Relaxed structures: NaFeO2

In NaFeO2, one Fe atom in 8 was replaced by Mn or Ni. All runs used one cell of 32 atoms, in which the atoms and the lattice relaxed.

NaFeO2 (P41212), spin-polarized, relaxed in r2SCAN (VASP):
{"group": "P4_12_12", "cell": {"a": 5.538, "c": 7.156}, "sites": [["Fe", "4a", 0.1855, 0.1855, 0.5], ["Na", "4a", 0.1978, 0.1978, 0], ["O", "8b", 0.1456, 0.7774, 0.9627]]}

Mn substituting for Fe in NaFeO2 (P41212), 1 in 8, spin-polarized, relaxed in r2SCAN (VASP):
32
Lattice="-5.4653 -5.4653 -0.068 5.5606 -5.5606 0 -0.0043 5.5563 7.2137" pbc="T T T"
O -3.307 -4.054 0.593
O 2.312 -3.771 0.581
Na 2.633 -7.292 0.808
Fe 0.452 -3.716 0.844
Fe 0.425 -9.32 0.897
Na -3.04 -6.951 0.864
O 0.308 -7.467 1.132
O 0.115 -1.909 1.142
O 0.065 -4.658 2.399
O -0.24 0.788 2.467
Fe -0.235 -6.486 2.615
Na 2.988 -4.516 2.657
Na -2.331 -4.274 2.677
Fe -0.361 -1.051 2.719
O -2.188 -1.352 2.934
O 3.391 -1.141 2.934
O 0.623 -6.962 4.192
O 0.621 -1.594 4.202
Fe 2.473 -1.711 4.437
Na 0.445 -3.919 4.526
Fe -3.13 -1.738 4.49
Na 0.104 1.754 4.47
O 2.768 -3.54 4.741
O -3.076 -3.598 4.752
O -2.547 -0.761 5.951
O 2.998 -0.761 5.959
Na -0.213 -1.078 6.274
Fe -2.351 1.06 6.274
Mn 3.113 1.061 6.308
Na -0.3 4.475 6.308
O -0.53 -4.288 6.589
O -0.53 1.257 6.596

Mn substituting for Fe in NaFeO2 (P41212), 1 in 8, spin-polarized, relaxed in PBEsol (VASP):
32
Lattice="-5.4785 -5.4785 -0.0583 5.5629 -5.5629 0 -0.0048 5.5581 7.1497" pbc="T T T"
O -3.35 -4.069 0.575
O 2.296 -3.811 0.557
Na 2.595 -7.305 0.797
Fe 0.45 -3.733 0.841
Fe 0.405 -9.339 0.9
Na -3.044 -6.982 0.87
O 0.273 -7.503 1.141
O 0.125 -1.941 1.147
O 0.091 -4.694 2.377
O -0.251 0.757 2.424
Fe -0.238 -6.5 2.605
Na 2.971 -4.551 2.647
Na -2.311 -4.271 2.65
Fe -0.362 -1.062 2.692
O -2.057 -6.612 2.873
O -2.168 -1.39 2.92
O 0.642 -6.987 4.149
O 0.641 -1.572 4.156
Fe 2.476 -1.704 4.397
Na 0.12 1.745 4.427
Na 0.443 -3.894 4.5
Fe -3.129 -1.749 4.455
O -3.051 -3.596 4.74
O 2.769 -3.512 4.721
O -2.572 -0.738 5.887
O 2.974 -0.72 5.905
Na -0.234 -1.07 6.223
Fe -2.366 1.062 6.223
Mn 3.112 1.062 6.252
Na -0.305 4.479 6.252
O -0.584 -4.278 6.542
O -0.566 1.268 6.56

Ni substituting for Fe in NaFeO2 (P41212), 1 in 8, spin-polarized, relaxed in r2SCAN (VASP):
32
Lattice="-5.521 -5.521 -0.0048 5.515 -5.515 0 0.0061 5.5211 7.1648" pbc="T T T"
O -3.352 -3.962 0.627
O 2.192 -4.024 0.611
Fe 0.333 -9.299 0.891
Na -2.998 -7.223 0.877
Na 2.432 -7.138 0.89
Fe 0.371 -3.791 0.884
O 0.109 -7.467 1.153
O 0.193 -1.961 1.167
O -0.122 -4.714 2.418
O -0.171 0.811 2.419
Fe -0.357 -6.544 2.694
Na -2.458 -4.403 2.677
Na 3.022 -4.438 2.691
Fe -0.351 -1.024 2.675
O -2.182 -1.258 2.95
O 3.329 -1.204 2.954
O 0.58 -7.089 4.201
O 0.571 -1.49 4.216
Na 0.242 -3.813 4.478
Fe -3.105 -1.752 4.484
Fe 2.403 -1.714 4.477
Na 0.327 1.617 4.491
O 2.582 -3.544 4.741
O -2.872 -3.573 4.757
O -2.62 -0.786 5.99
O 2.926 -0.805 5.997
Na -0.298 -1.077 6.266
Fe -2.42 1.046 6.266
Ni 3.134 1.012 6.269
Na -0.275 4.421 6.269
O -0.569 -4.301 6.536
O -0.589 1.245 6.543

Ni substituting for Fe in NaFeO2 (P41212), 1 in 8, spin-polarized, relaxed in PBEsol (VASP):
32
Lattice="-5.5409 -5.5409 -0.0043 5.5393 -5.5393 0 0.0036 5.5429 7.0871" pbc="T T T"
O 2.154 -4.054 0.605
O -3.39 -3.983 0.604
Fe 0.343 -9.34 0.881
Na -3.025 -7.272 0.858
Na 2.439 -7.166 0.881
Fe 0.365 -3.811 0.882
O 0.111 -7.529 1.159
O 0.18 -2.001 1.172
O -0.132 -4.766 2.374
O -0.144 0.787 2.382
Na -2.47 -4.448 2.645
Fe -0.345 -1.028 2.647
Fe -0.356 -6.578 2.663
Na 3.064 -4.453 2.666
O -2.157 -1.252 2.936
O 3.37 -1.238 2.933
O 0.617 -7.103 4.139
O 0.606 -1.495 4.152
Na 0.242 -3.823 4.429
Fe -3.112 -1.749 4.429
Fe 2.417 -1.727 4.429
Na 0.349 1.641 4.453
O -2.869 -3.538 4.705
O 2.599 -3.533 4.707
O -2.64 -0.756 5.904
O 2.932 -0.791 5.905
Na -0.306 -1.074 6.199
Ni 3.136 1.024 6.201
Fe -2.433 1.053 6.199
Na -0.295 4.455 6.201
O -0.59 -4.312 6.493
O -0.624 1.259 6.494
